Crystal record: Sr2WAgO6 (C2/m)

The starting structure is a calculated one from the Alexandria database (agm004949904).

The geometry is from r2SCAN (VASP, 520 eV cutoff) under symmetry constraints. Values from the machine-learned potential PET-MAD-S 1.6 follow a separate relaxation.

Computing times, on virtual CPUs of a shared Intel Xeon server
Method | k-points | One run
r2SCAN (VASP) | 7×7×6 | not given
r2SCAN (GPAW) | 7×7×6 | 11 min on 8 CPUs
r2SCAN+rVV10 (VASP) | 7×7×6 | not given
TM (VASP) | 7×7×6 | not given
PET-MAD-S 1.6 | n/a | under 1 s on 1 CPU
One run is the wall time to compute the 10-atom cell from scratch, at fixed geometry with those k-points, plus any analysis of its bands, orbitals and charges, which differs between methods.

The density of states is a broadened average over interpolated bands, and can be 20% or more from the value at the Fermi level itself.

The crystal is monoclinic (C2/m). Its primitive cell in fractional coordinates:
a, b, c = 5.839, 5.839, 5.647 Å; α, β, γ = 116.81°, 116.81°, 56.99°
O 0.2946 0.2946 0.2027
O 0.7054 0.7054 0.7973
O 0.798 0.3127 0.3214
O 0.202 0.6873 0.6786
O 0.6873 0.202 0.6786
O 0.3127 0.798 0.3214
Sr 0.2454 0.2454 0.7297
Sr 0.7546 0.7546 0.2703
Ag 0 0 0
W 0.5 0.5 0.5

At 0 K, PET-MAD-S 1.6 finds it unstable, with imaginary vibration in a supercell of 80 atoms (down to 48i cm⁻¹).

Method | Formation energy (eV/atom) | Volume per atom (Å³) | Bulk modulus (GPa) | Density of states at E_F (states/eV per atom)
r2SCAN | −2.366 | 13.86 | n/a | 0.30
PET-MAD-S 1.6 | n/a | 13.72 | 108 | n/a

It has no band gap in r2SCAN, and the states at the Fermi level are mainly Ag d and O p. The hybrid HSE06 in the program VASP has no result, as it failed a test of convergence.